Relaxed structures: Na2Au2TeSe

Films of Na2Au2TeSe with (010) faces were cut to different thicknesses. Each has the bulk's composition, and bare surfaces. Indices refer to the conventional cell of the ordered crystal (Amm2). On the hexagonal axes of the simpler crystal in which Te and Se aren't told apart, (010) is of the type {11-20}. The in-plane lattice was held at the bulk's, and all atoms relaxed.

Na2Au2TeSe (Amm2), relaxed in PBE (Quantum ESPRESSO):
{"group": "Amm2", "cell": {"a": 8.533, "b": 4.667, "c": 7.929}, "sites": [["Au", "2a", 0, 0, 0.3214], ["Au", "2b", 0.5, 0, 0.6663], ["Na", "4c", 0.2353, 0, 0.9974], ["Se", "2a", 0, 0, 0.6879], ["Te", "2b", 0.5, 0, 0.3295]]}

The (010) surface of Na2Au2TeSe (Amm2), 4.7 Å film, relaxed in PBE (Quantum ESPRESSO):
12
Lattice="7.9299 0 0 0 8.5338 0 0 0 15.3282" pbc="T T F"
Te 7.925 2.395 5.924
Se 0.004 6.662 6.226
Na 3.965 0.257 7.068
Na 3.965 4.533 7.068
Au 1.98 2.395 7.662
Au 5.945 2.395 7.666
Au 1.985 6.662 7.666
Au 5.95 6.662 7.662
Na 0 0.257 8.26
Na 0 4.533 8.26
Se 3.969 6.662 9.102
Te 3.96 2.395 9.404

The (010) surface of Na2Au2TeSe (Amm2), 7.0 Å film, relaxed in PBE (Quantum ESPRESSO):
18
Lattice="7.9299 0 0 0 8.5338 0 0 0 17.6564" pbc="T T F"
Te 1.883 2.395 6.169
Se 6.043 6.662 6.332
Au 7.292 2.395 6.945
Na 3.955 0.104 6.969
Na 3.955 4.686 6.969
Au 0.447 6.662 7.14
Na 0.196 0.408 8.828
Au 2.407 2.395 8.828
Te 5.388 2.395 8.828
Na 0.196 4.382 8.828
Se 2.332 6.662 8.828
Au 5.772 6.662 8.828
Au 0.447 6.662 10.516
Na 3.955 0.104 10.687
Au 7.292 2.395 10.711
Na 3.955 4.686 10.687
Se 6.043 6.662 11.324
Te 1.883 2.395 11.487

The (010) surface of Na2Au2TeSe (Amm2), 9.3 Å film, relaxed in PBE (Quantum ESPRESSO):
24
Lattice="7.9299 0 0 0 8.5338 0 0 0 19.9845" pbc="T T F"
Te 2.029 2.395 5.948
Se 5.898 6.662 6.432
Na 3.908 0.141 6.907
Na 3.908 4.648 6.907
Au 7.65 2.395 7.204
Au 0.268 6.662 7.298
Au 2.316 2.395 8.637
Se 2.338 6.662 8.631
Te 5.522 2.395 8.759
Au 5.735 6.662 8.92
Na 0.038 0.237 9.387
Na 0.038 4.553 9.387
Na 4.003 0.237 10.598
Na 4.003 4.553 10.598
Au 1.77 6.662 11.065
Te 1.557 2.395 11.225
Au 6.281 2.395 11.347
Se 6.303 6.662 11.354
Au 4.233 6.662 12.686
Au 3.685 2.395 12.781
Na 7.873 0.141 13.077
Na 7.873 4.648 13.077
Se 1.933 6.662 13.553
Te 5.994 2.395 14.036
